Relaxed structures: Ta2Co

A uniaxial stress strained Ta2Co along [001]. Positive strain is tensile. The atoms and the rest of the lattice relaxed, so that the only stress is the imposed one.

Ta2Co (I4/mcm), -1.6% uniaxial strain along [001], relaxed in r2SCAN (VASP):
{"group": "I4/mcm", "cell": {"a": 6.111, "c": 4.89}, "sites": [["Co", "4a", 0, 0, 0.25], ["Ta", "8h", 0.1611, 0.3389, 0.5]]}

Ta2Co (I4/mcm), -1.6% uniaxial strain along [001], relaxed in PBEsol (VASP):
{"group": "I4/mcm", "cell": {"a": 6.087, "c": 4.841}, "sites": [["Co", "4a", 0, 0, 0.25], ["Ta", "8h", 0.1606, 0.3394, 0.5]]}

Ta2Co (I4/mcm), -0.8% uniaxial strain along [001], relaxed in r2SCAN (VASP):
{"group": "I4/mcm", "cell": {"a": 6.097, "c": 4.929}, "sites": [["Co", "4a", 0, 0, 0.25], ["Ta", "8h", 0.1612, 0.3388, 0.5]]}

Ta2Co (I4/mcm), -0.8% uniaxial strain along [001], relaxed in PBEsol (VASP):
{"group": "I4/mcm", "cell": {"a": 6.073, "c": 4.88}, "sites": [["Co", "4a", 0, 0, 0.25], ["Ta", "8h", 0.1608, 0.3392, 0.5]]}

Ta2Co (I4/mcm), +0.8% uniaxial strain along [001], relaxed in r2SCAN (VASP):
{"group": "I4/mcm", "cell": {"a": 6.071, "c": 5.009}, "sites": [["Co", "4a", 0, 0, 0.25], ["Ta", "8h", 0.1616, 0.3384, 0]]}

Ta2Co (I4/mcm), +0.8% uniaxial strain along [001], relaxed in PBEsol (VASP):
{"group": "I4/mcm", "cell": {"a": 6.045, "c": 4.959}, "sites": [["Co", "4a", 0, 0, 0.25], ["Ta", "8h", 0.1612, 0.3388, 0]]}

Ta2Co (I4/mcm), +1.6% uniaxial strain along [001], relaxed in r2SCAN (VASP):
{"group": "I4/mcm", "cell": {"a": 6.058, "c": 5.049}, "sites": [["Co", "4a", 0, 0, 0.25], ["Ta", "8h", 0.1618, 0.3382, 0]]}

Ta2Co (I4/mcm), +1.6% uniaxial strain along [001], relaxed in PBEsol (VASP):
{"group": "I4/mcm", "cell": {"a": 6.032, "c": 4.998}, "sites": [["Co", "4a", 0, 0, 0.25], ["Ta", "8h", 0.1613, 0.3387, 0]]}

Ta2Co (I4/mcm), +1.6% uniaxial strain along [001], other dimensions held, relaxed in r2SCAN (VASP):
{"group": "I4/mcm", "cell": {"a": 6.083, "c": 5.049}, "sites": [["Co", "4a", 0, 0, 0.25], ["Ta", "8h", 0.1619, 0.3381, 0]]}

Ta2Co (I4/mcm), +1.6% uniaxial strain along [001], other dimensions held, relaxed in PBEsol (VASP):
{"group": "I4/mcm", "cell": {"a": 6.058, "c": 4.998}, "sites": [["Co", "4a", 0, 0, 0.25], ["Ta", "8h", 0.1614, 0.3386, 0]]}
